Relaxed structures: Rh2AgGa2

One point defect at a time was put into Rh2AgGa2: Ga vacancy; Ag vacancy; Rh-on-Ag antisite. The perfect cell has 30 atoms. Its lattice was held, and the atoms relaxed.

Rh2AgGa2 (P4/mbm), relaxed in PBEsol:
{"group": "P4/mbm", "cell": {"a": 7.087, "c": 2.894}, "sites": [["Ag", "2b", 0, 0, 0.5], ["Ga", "4h", 0.1436, 0.3564, 0.5], ["Rh", "4g", 0.1523, 0.6523, 0]]}

A neutral Ga vacancy in Rh2AgGa2 (P4/mbm), 30-atom cell, relaxed in r2SCAN:
{"group": "Amm2", "cell": {"a": 8.727, "b": 10.076, "c": 10.076}, "sites": [["Ag", "4d", 0, 0.2354, 0.7559], ["Ag", "8f", 0.3321, 0.2477, 0.25], ["Ga", "2a", 0, 0, 0.1384], ["Ga", "4c", 0.3202, 0, 0.8569], ["Ga", "4c", 0.3362, 0, 0.1409], ["Ga", "4d", 0, 0.1438, 0.4977], ["Ga", "8f", 0.332, 0.1425, 0.5036], ["Rh", "2b", 0.5, 0, 0.3503], ["Rh", "2b", 0.5, 0, 0.6591], ["Rh", "4c", 0.163, 0, 0.6514], ["Rh", "4c", 0.1661, 0, 0.3456], ["Rh", "4e", 0.5, 0.1516, 0.9927], ["Rh", "8f", 0.1658, 0.1531, 0.9998]]}

A neutral Ga vacancy in Rh2AgGa2 (P4/mbm), 30-atom cell, relaxed in PBEsol:
{"group": "Amm2", "cell": {"a": 8.681, "b": 10.023, "c": 10.023}, "sites": [["Ag", "4d", 0, 0.2389, 0.7545], ["Ag", "8f", 0.3323, 0.2474, 0.2499], ["Ga", "2a", 0, 0, 0.1391], ["Ga", "4c", 0.3238, 0, 0.856], ["Ga", "4c", 0.335, 0, 0.1416], ["Ga", "4d", 0, 0.1445, 0.4991], ["Ga", "8f", 0.3309, 0.1433, 0.5041], ["Rh", "2b", 0.5, 0, 0.3505], ["Rh", "2b", 0.5, 0, 0.6574], ["Rh", "4c", 0.1615, 0, 0.6544], ["Rh", "4c", 0.1661, 0, 0.3467], ["Rh", "4e", 0.5, 0.152, 0.9939], ["Rh", "8f", 0.1649, 0.1519, 0.9971]]}

A neutral Ag vacancy in Rh2AgGa2 (P4/mbm), 30-atom cell, relaxed in r2SCAN:
{"group": "P4/m", "cell": {"a": 7.125, "c": 8.727}, "sites": [["Ag", "1c", 0.5, 0.5, 0], ["Ag", "2g", 0, 0, 0.1746], ["Ag", "2h", 0.5, 0.5, 0.3318], ["Ga", "4j", 0.1284, 0.3352, 0], ["Ga", "8l", 0.1247, 0.3268, 0.337], ["Rh", "4k", 0.1677, 0.6274, 0.5], ["Rh", "8l", 0.1651, 0.6356, 0.1679]]}

A neutral Ag vacancy in Rh2AgGa2 (P4/mbm), 30-atom cell, relaxed in PBEsol (doubtful: a reported test of magnetic order or of stability may not show what is said of it):
{"group": "P4/m", "cell": {"a": 7.087, "c": 8.681}, "sites": [["Ag", "1c", 0.5, 0.5, 0], ["Ag", "2g", 0, 0, 0.1715], ["Ag", "2h", 0.5, 0.5, 0.3312], ["Ga", "4j", 0.1274, 0.333, 0], ["Ga", "8l", 0.1228, 0.3231, 0.3373], ["Rh", "4k", 0.1707, 0.6236, 0.5], ["Rh", "8l", 0.1668, 0.6335, 0.1681]]}

A neutral Rh-on-Ag antisite in Rh2AgGa2 (P4/mbm), 30-atom cell, relaxed in r2SCAN:
{"group": "P4/m", "cell": {"a": 7.125, "c": 8.727}, "sites": [["Ag", "1c", 0.5, 0.5, 0], ["Ag", "2g", 0, 0, 0.3285], ["Ag", "2h", 0.5, 0.5, 0.334], ["Ga", "4j", 0.1318, 0.3397, 0], ["Ga", "8l", 0.1395, 0.3524, 0.3329], ["Rh", "1a", 0, 0, 0], ["Rh", "4k", 0.1546, 0.6496, 0.5], ["Rh", "8l", 0.159, 0.6439, 0.1657]]}

A neutral Rh-on-Ag antisite in Rh2AgGa2 (P4/mbm), 30-atom cell, relaxed in PBEsol:
{"group": "P4/m", "cell": {"a": 7.087, "c": 8.681}, "sites": [["Ag", "1c", 0.5, 0.5, 0], ["Ag", "2g", 0, 0, 0.3289], ["Ag", "2h", 0.5, 0.5, 0.334], ["Ga", "4j", 0.1332, 0.3402, 0], ["Ga", "8l", 0.1401, 0.3514, 0.3329], ["Rh", "1a", 0, 0, 0], ["Rh", "4k", 0.1547, 0.6489, 0.5], ["Rh", "8l", 0.1588, 0.6438, 0.1657]]}
